Relaxed structures: Mo2RhCo5

In Mo2RhCo5, every Co atom was replaced by Ni, Cu or Ag. Each began in the structure of Mo2RhCo5, and the atoms and the lattice relaxed within its symmetry.

Mo2RhNi5 (Amm2), relaxed in PBEsol:
{"group": "Amm2", "cell": {"a": 4.239, "b": 5.111, "c": 8.799}, "sites": [["Mo", "2a", 0, 0, 0.0038], ["Mo", "2b", 0.5, 0, 0.6737], ["Ni", "2a", 0, 0, 0.5067], ["Ni", "4d", 0, 0.2406, 0.76], ["Ni", "4e", 0.5, 0.2475, 0.4235], ["Rh", "2b", 0.5, 0, 0.1745]]}

Mo2RhCu5 (Amm2), relaxed in PBEsol:
{"group": "Amm2", "cell": {"a": 4.23, "b": 5.285, "c": 9.118}, "sites": [["Cu", "2a", 0, 0, 0.4992], ["Cu", "4d", 0, 0.24, 0.7653], ["Cu", "4e", 0.5, 0.2415, 0.4193], ["Mo", "2a", 0, 0, 0.0186], ["Mo", "2b", 0.5, 0, 0.671], ["Rh", "2b", 0.5, 0, 0.1678]]}

Mo2RhAg5 (Amm2), unstable to distortion according to a learned potential, relaxed in PBEsol:
{"group": "Amm2", "cell": {"a": 4.535, "b": 5.515, "c": 10.196}, "sites": [["Ag", "2a", 0, 0, 0.5121], ["Ag", "4d", 0, 0.2454, 0.7673], ["Ag", "4e", 0.5, 0.2492, 0.9151], ["Mo", "2a", 0, 0, 0.0328], ["Mo", "2b", 0.5, 0, 0.6631], ["Rh", "2b", 0.5, 0, 0.153]]}

Mo2RhCu5 (Amm2), held on the lattice of Mo2RhCo5, relaxed in r2SCAN:
{"group": "Amm2", "cell": {"a": 4.169, "b": 5.163, "c": 8.865}, "sites": [["Cu", "2a", 0, 0, 0.4987], ["Cu", "4d", 0, 0.2425, 0.7643], ["Cu", "4e", 0.5, 0.2402, 0.4201], ["Mo", "2a", 0, 0, 0.0156], ["Mo", "2b", 0.5, 0, 0.673], ["Rh", "2b", 0.5, 0, 0.1696]]}

Mo2RhCu5 (Amm2), held on the lattice of Mo2RhCo5, relaxed in PBEsol:
{"group": "Amm2", "cell": {"a": 4.083, "b": 5.15, "c": 8.828}, "sites": [["Cu", "2a", 0, 0, 0.4987], ["Cu", "4d", 0, 0.2429, 0.7639], ["Cu", "4e", 0.5, 0.2398, 0.4206], ["Mo", "2a", 0, 0, 0.0142], ["Mo", "2b", 0.5, 0, 0.6733], ["Rh", "2b", 0.5, 0, 0.1703]]}
